Relaxed structures: Pb5S2Te3

In Pb5S2Te3, every Pb atom was replaced by Ge or Sn. Each began in the structure of Pb5S2Te3, and the atoms and the lattice relaxed within its symmetry.

Sn5S2Te3 (Fmmm), held on the lattice of Pb5S2Te3, relaxed in PBEsol (VASP):
{"group": "Fmmm", "cell": {"a": 6.273, "b": 6.275, "c": 31.014}, "sites": [["S", "8i", 0, 0, 0.296], ["Sn", "4a", 0, 0, 0], ["Sn", "8i", 0, 0, 0.2078], ["Sn", "8i", 0, 0, 0.3944], ["Te", "4b", 0, 0, 0.5], ["Te", "8i", 0, 0, 0.1021]]}
